Monoclinic K4Ni8Ga from first principles

The starting structure is that of K4Au8Ga (C2/m), with Au replaced by Ni.

VASP relaxed the atoms and the lattice in PBE, with PBE PAW potentials (K_sv, Ni_pv, Ga_d), a 520 eV cutoff, Gaussian smearing of 0.1 eV and 5×5×3 k-points along the computed cell's own vectors. The spins are collinear and spin–orbit coupling is left out, so no moment has an orbital part. An atom's moment is the part within a sphere round it, so the atoms' moments needn't add up to the cell's. In a test, such moments on V to Ni lay typically 0.2 to 0.4 μB from measured ordered moments. In a test, a search of spin orders like the one below ended with antiparallel spins for three in four known antiferromagnets, and with parallel ones for seven in eight ferromagnets.

Computing times, on virtual CPUs of a shared Intel Xeon server
Method | k-points | Work | Runs | Total CPU time
PBE (VASP) | 5×5×3 | 1 cell of 26 atoms, relaxed | 8 | 23 h
A total includes any relaxation, mostly from another method's geometry, and further runs for band edges, spin states, other properties or references, whose cells and meshes can differ.

The PBE formation energy is against the pure elements, each relaxed by the same method, and has no fitted corrections. In a test on known compounds, such values lay typically 0.05 eV per atom from measured enthalpies, and over 0.18 in one case of ten.

The crystal is monoclinic, C2/m (No. 12), with a = 18.925 Å, b = 5.199 Å, c = 10.114 Å, β = 97.1°. These and the sites are of the conventional cell, and the computed one has 26 atoms.

Element | Site | Position | Spin moment in PBE (μB)
K | 4i | 0.4841, 0, 0.1790 | −0.01
K | 4i | 0.2745, 0, 0.1020 | 0.00
K | 4i | 0.2235, 0, 0.4112 | 0.00
K | 4i | 0.0456, 0, 0.3356 | −0.01
Ni | 4i | 0.2065, 0, 0.7247 | 0.40
Ni | 4i | 0.3830, 0, 0.5603 | 0.37
Ni | 2d | 0, 1/2, 1/2 | 0.46
Ni | 2a | 0, 0, 0 | 0.55
Ni | 4i | 0.1117, 0, 0.8499 | 0.53
Ni | 8j | 0.1090, 0.2465, 0.6287 | 0.61
Ni | 8j | 0.1074, 0.2397, 0.0520 | 0.33
Ga | 4i | 0.6658, 0, 0.2281 | −0.02

Property | Method and value
Net spin moment of the 26-atom cell | PBE gives 6.75 μB
Formation energy | PBE gives 0.403 eV/atom
Volume | PBE gives 18.99 Å³ per atom

In PBE the state given has parallel spins, and no gap or one of under 0.1 eV. Its spins started with sizes of 1.5 μB on Ni. The crystal was first relaxed from a start with parallel spins, and two other patterns of signs were then tried at that geometry. The first state is the one given. The nearest other had antiparallel spins that don't cancel, with a net moment of 4.56 μB for this cell, and lay 4 meV per atom of Ni above it. So small a difference leaves the true order open. The relaxation kept the symmetry of the atoms and their starting spins. Any distortions of under 0.02 Å were then averaged out.

As the formation energy is positive, the crystal is unstable against its elements in this method.